CoAu2Cu3Sn6 (P3m1)

The starting structure is that of SnCu (P6_3/mmc), with 1/6 of the Cu replaced by Co and 1/3 of the Cu replaced by Au in one ordered arrangement.

VASP relaxed the cell in r2SCAN, with PBE PAW potentials (Co, Cu, Sn_d, Au), a 500 eV cutoff, Gaussian smearing of 0.1 eV. That geometry also served for the hybrid HSE06 (VASP). A copy was also relaxed with PBEsol (VASP) and the machine-learned potential MACE-MPA-0.

Computing times, on virtual CPUs of a shared Intel Xeon server
Method | k-points | One run
r2SCAN (VASP) | 8×8×2 | not given
r2SCAN (GPAW) | 8×8×2 | 17 min on 8 CPUs
PBEsol (VASP) | 8×8×2 | not given
SCAN (VASP) | 8×8×2 | not given
v2-sregTM (VASP) | 8×8×2 | not given
HSE06 (VASP) | 8×8×2 | not given
MACE-MPA-0 | n/a | under 1 s on 1 CPU
One run is the wall time to compute the 12-atom cell from scratch, at fixed geometry with those k-points, plus any analysis of its bands, orbitals and charges, which differs between methods. HSE06 (VASP) takes its exact exchange from every second k-point along each axis.

The properties listed below are for a state with no moment on Co. HSE06 tends to make a metal's bands too wide and its moments too large, so a GGA is often nearer to measurement. The density of states is a broadened average over interpolated bands, and can be 20% or more from the value at the Fermi level itself.

The crystal is trigonal (P3m1). Its primitive cell in POSCAR format:
CoAu2Cu3Sn6
1.0
4.1514 0 0
-2.0757 3.5952 0
0 0 15.6886
Co Cu Sn Au
1 3 6 2
Direct
0 0 0.9923
0 0 0.3321
0 0 0.6762
0 0 0.8355
0.3333 0.6667 0.059
0.6667 0.3333 0.2547
0.3333 0.6667 0.4097
0.6667 0.3333 0.599
0.3333 0.6667 0.755
0.6667 0.3333 0.9217
0 0 0.1605
0 0 0.5042

At 0 K, MACE-MPA-0 finds no imaginary vibration in a supercell of 48 atoms.

Property | r2SCAN | HSE06 | PBEsol | MACE-MPA-0
Formation energy (eV/atom) | −0.030 | n/a | −0.126 | −0.084
Volume per atom (Å³) | 19.51 | n/a | 19.16 | 20.29
Bulk modulus (GPa) | n/a | n/a | n/a | 79
Density of states within 0.4 eV of E_F (states/eV per atom) | 0.41 | 0.31 | 0.44 | n/a

It has no band gap in r2SCAN. It has none in HSE06 either.